Relaxed structures: CuSnO2

Biaxial strain was applied to CuSnO2 in the (001) plane. Positive strain is tensile. Indices refer to the conventional cell of the ordered crystal (P4mm). The atoms and the rest of the lattice relaxed, so that the only stress is the imposed one.

CuSnO2 (P4mm), -1.2% biaxial strain in the (001) plane, relaxed in PBE+D3(BJ) (doubtful):
{"group": "P4mm", "cell": {"a": 3.784, "c": 4.331}, "sites": [["Cu", "1b", 0.5, 0.5, 0.8642], ["O", "2c", 0, 0.5, 0.9514], ["Sn", "1a", 0, 0, 0.2329]]}

CuSnO2 (P4mm), -2.4% biaxial strain in the (001) plane, relaxed in PBE+D3(BJ) (doubtful):
{"group": "P4mm", "cell": {"a": 3.738, "c": 4.409}, "sites": [["Cu", "1b", 0.5, 0.5, 0.8604], ["O", "2c", 0, 0.5, 0.953], ["Sn", "1a", 0, 0, 0.2336]]}

CuSnO2 (P4mm), -3.6% biaxial strain in the (001) plane, relaxed in PBE+D3(BJ) (doubtful):
{"group": "P4mm", "cell": {"a": 3.692, "c": 4.46}, "sites": [["Cu", "1b", 0.5, 0.5, 0.8556], ["O", "2c", 0, 0.5, 0.9546], ["Sn", "1a", 0, 0, 0.2353]]}

CuSnO2 (P4mm), -3.6% biaxial strain in the (001) plane, other dimensions held, relaxed in PBE+D3(BJ) (doubtful):
{"group": "P4mm", "cell": {"a": 3.692, "c": 4.241}, "sites": [["Cu", "1b", 0.5, 0.5, 0.8487], ["O", "2c", 0, 0.5, 0.952], ["Sn", "1a", 0, 0, 0.2474]]}
